Relaxed structures: CaPdAlSi2

One point defect at a time was put into CaPdAlSi2: Si vacancy; Pd vacancy. The perfect cell has 45 atoms. Its lattice was held, and the atoms relaxed.

A neutral Si vacancy in CaPdAlSi2 (I-4m2), 45-atom cell, relaxed in r2SCAN:
{"group": "Imm2", "cell": {"a": 12.244, "b": 12.244, "c": 10.525}, "sites": [["Al", "2a", 0, 0, 0.9173], ["Al", "4c", 0.1611, 0.5, 0.4161], ["Al", "4d", 0, 0.3718, 0.93], ["Al", "8e", 0.1643, 0.1679, 0.4152], ["Ca", "2b", 0, 0.5, 0.6648], ["Ca", "4c", 0.1664, 0, 0.1653], ["Ca", "4d", 0, 0.1668, 0.6703], ["Ca", "8e", 0.1658, 0.3363, 0.1662], ["Pd", "2a", 0, 0, 0.4132], ["Pd", "4c", 0.1711, 0.5, 0.9087], ["Pd", "4d", 0, 0.3331, 0.4206], ["Pd", "8e", 0.1708, 0.1604, 0.9171], ["Si", "2b", 0, 0.5, 0.2694], ["Si", "4c", 0.1671, 0, 0.7775], ["Si", "4c", 0.1684, 0, 0.5538], ["Si", "4d", 0, 0.169, 0.273], ["Si", "4d", 0, 0.1806, 0.0454], ["Si", "8e", 0.1634, 0.3298, 0.7827], ["Si", "8e", 0.1668, 0.333, 0.5584]]}

A neutral Si vacancy in CaPdAlSi2 (I-4m2), 45-atom cell, relaxed in PBEsol:
{"group": "Imm2", "cell": {"a": 12.141, "b": 12.141, "c": 10.51}, "sites": [["Al", "2a", 0, 0, 0.9183], ["Al", "4c", 0.1577, 0.5, 0.4133], ["Al", "4d", 0, 0.378, 0.9395], ["Al", "8e", 0.1647, 0.1683, 0.4146], ["Ca", "2b", 0, 0.5, 0.6678], ["Ca", "4c", 0.1665, 0, 0.1648], ["Ca", "4d", 0, 0.1665, 0.67], ["Ca", "8e", 0.1683, 0.3344, 0.1661], ["Pd", "2a", 0, 0, 0.413], ["Pd", "4c", 0.1742, 0.5, 0.9094], ["Pd", "4d", 0, 0.3352, 0.4182], ["Pd", "8e", 0.1715, 0.1608, 0.9172], ["Si", "2b", 0, 0.5, 0.257], ["Si", "4c", 0.1667, 0, 0.5545], ["Si", "4c", 0.1675, 0, 0.7775], ["Si", "4d", 0, 0.169, 0.2715], ["Si", "4d", 0, 0.182, 0.0442], ["Si", "8e", 0.1607, 0.3298, 0.7838], ["Si", "8e", 0.1657, 0.3337, 0.559]]}

A neutral Pd vacancy in CaPdAlSi2 (I-4m2), 45-atom cell, relaxed in r2SCAN:
{"group": "I-4m2", "cell": {"a": 12.244, "c": 10.525}, "sites": [["Al", "2c", 0, 0.5, 0.25], ["Al", "8h", 0.1666, 0.3334, 0.75], ["Al", "8i", 0, 0.1664, 0.2489], ["Ca", "2a", 0, 0, 0], ["Ca", "8g", 0.1658, 0.1658, 0.5], ["Ca", "8i", 0, 0.3346, 0.9986], ["Pd", "8h", 0.1677, 0.3323, 0.25], ["Pd", "8i", 0, 0.1686, 0.7503], ["Si", "4e", 0, 0, 0.3876], ["Si", "8i", 0, 0.332, 0.3883], ["Si", "8i", 0, 0.3369, 0.6122], ["Si", "16j", 0.1662, 0.1666, 0.1112]]}

A neutral Pd vacancy in CaPdAlSi2 (I-4m2), 45-atom cell, relaxed in PBEsol:
{"group": "I-4m2", "cell": {"a": 12.141, "c": 10.51}, "sites": [["Al", "2c", 0, 0.5, 0.25], ["Al", "8h", 0.1667, 0.3333, 0.75], ["Al", "8i", 0, 0.1664, 0.2492], ["Ca", "2a", 0, 0, 0], ["Ca", "8g", 0.1658, 0.1658, 0.5], ["Ca", "8i", 0, 0.334, 0.9991], ["Pd", "8h", 0.1676, 0.3324, 0.25], ["Pd", "8i", 0, 0.169, 0.75], ["Si", "4e", 0, 0, 0.388], ["Si", "8i", 0, 0.332, 0.3891], ["Si", "8i", 0, 0.339, 0.6126], ["Si", "16j", 0.1661, 0.1665, 0.1109]]}
